Crystal record: V3Mo3Si2 (R-3)

V3Mo3Si2 was derived from Mo3Si (Pm-3n) by making a 2 + 2 superlattice of Mo and V (111) planes.

r2SCAN: meta-GGA DFT (our DFT code), gave the structure
HSE06: hybrid DFT (our DFT code), relaxed for itself
PBEsol: plane-wave DFT (our DFT code), relaxed for itself

Computing times, on virtual CPUs of a shared AMD EPYC server
Method | k-points | One run
r2SCAN (our DFT code) | 6×6×6 | 2 min on 1 CPU
r2SCAN (VASP) | 6×6×6 | not given
PBEsol (our DFT code) | 6×6×6 | 62 s on 1 CPU
TASK (VASP) | 6×6×6 | not given
r2SCAN+SOC (our DFT code) | 6×6×6 | 74 s on 4 CPUs
HSE06 (our DFT code) | 6×6×6 | 49 s on 12 CPUs
One run is the wall time to compute the 16-atom cell from scratch, at fixed geometry with those k-points, plus any analysis of its bands, orbitals and charges, which differs between methods.

HSE06 tends to make a metal's bands too wide and its moments too large, so a GGA is often nearer to measurement. The density of states is a broadened average over interpolated bands, and can be 20% or more from the value at the Fermi level itself.

data_V3Mo3Si2
_symmetry_space_group_name_H-M 'R-3'
_symmetry_Int_Tables_number 148
_cell_length_a 6.76
_cell_length_b 6.76
_cell_length_c 16.537
_cell_angle_alpha 90
_cell_angle_beta 90
_cell_angle_gamma 120
loop_
_atom_site_label
_atom_site_fract_x
_atom_site_fract_y
_atom_site_fract_z
Si1 0 0 0
Si2 0 0 0.5
Si3 0 0 0.2463
V1 0.2499 0.0027 0.1263
Mo1 0.0799 0.4162 0.2898

At 0 K, PBEsol finds no imaginary vibration at the zone centre.

Property | Method and value
Formation energy (eV/atom) | r2SCAN gives −0.497, HSE06 gives −0.537, PBEsol gives −0.517
Volume per atom (Å³) | r2SCAN gives 13.64, HSE06 gives 13.45, PBEsol gives 13.43
Bulk modulus (GPa) | PBEsol gives 241
Density of states within 0.4 eV of E_F (states/eV per atom) | r2SCAN gives 0.47, HSE06 gives 0.33, PBEsol gives 0.51
Shear modulus (GPa) | PBEsol gives 138
Debye temperature from elasticity (K) | PBEsol gives 590

It has no band gap in r2SCAN, and the states at the Fermi level are mainly V d and Mo d. It has none in HSE06 either.